Crystal record: ZnBi2S4 (P-3m1)

This crystal was derived from ZnIn2S4 (P-3m1) by replacing In by Bi.

The geometry is from HSE06+D3 (VASP, 450 eV cutoff) under symmetry constraints. Values from r2SCAN+D3(BJ) (VASP) and the machine-learned potential PET-OMat-S+D3(BJ) follow a separate relaxation.

Computing times, on virtual CPUs of a shared AMD EPYC server
Method | k-points | One run
HSE06+D3 (VASP) | 4×4×1 | 5.2 min on 16 CPUs
r2SCAN+D3(BJ) (VASP) | 7×7×1 | 2.8 min on 4 CPUs
MGGAC (VASP) | 7×7×1 | 7 min on 2 CPUs
B1WC (VASP) | 4×4×1 | 3.5 min on 16 CPUs
PET-OMat-S+D3(BJ) | n/a | under 1 s on 1 CPU
One run is the wall time to compute the 14-atom cell from scratch, at fixed geometry with those k-points, plus any analysis of its bands, orbitals and charges, which differs between methods. Semilocal runs correct the energies, forces and stresses of HSE06+D3 (VASP) for a coarse k-mesh, and a single run's time leaves them out.

A machine-learned potential finds that this structure, once disturbed, distorts and gains at least 164 meV per atom. Spin-orbit coupling is left out of the properties listed below, though the crystal holds Bi. The formation energy's elemental references include the S8 molecule. HSE06+D3 (VASP): In tests on layered crystals, this functional mostly had a layer's own lattice within 1%, but put the layers 2 to 3% too far apart. The HSE06+D3 k-mesh is coarse, which can put its gap about 0.05 eV off.

The crystal is trigonal (P-3m1). Its primitive cell in POSCAR format:
ZnBi2S4
1.0
4.0798 0 0
-2.0399 3.5332 0
0 0 25.8703
S Zn Bi
8 2 4
Direct
0.3333 0.6667 0.1706
0.6667 0.3333 0.8294
0.3333 0.6667 0.4412
0.6667 0.3333 0.5588
0.3333 0.6667 0.7093
0.6667 0.3333 0.2907
0.3333 0.6667 0.9446
0.6667 0.3333 0.0554
0.3333 0.6667 0.0416
0.6667 0.3333 0.9584
0 0 0.2232
0 0 0.7768
0.3333 0.6667 0.6094
0.6667 0.3333 0.3906

Method | Band gap (eV) | Formation energy (eV/atom) | Volume per atom (Å³) | Harmonic-mean electron mass (m_e)
HSE06+D3 | 0.87 | n/a | 26.64 | 0.807
r2SCAN+D3(BJ) | 0.24 | −0.423 | 26.11 | n/a
PET-OMat-S+D3(BJ) | n/a | −0.375 | 25.78 | n/a

In HSE06+D3 the gap is indirect; the conduction edge is mainly Bi p and S p.

At 0 K, PET-OMat-S+D3(BJ) finds it unstable, with imaginary vibration at the zone centre (down to 29i cm⁻¹).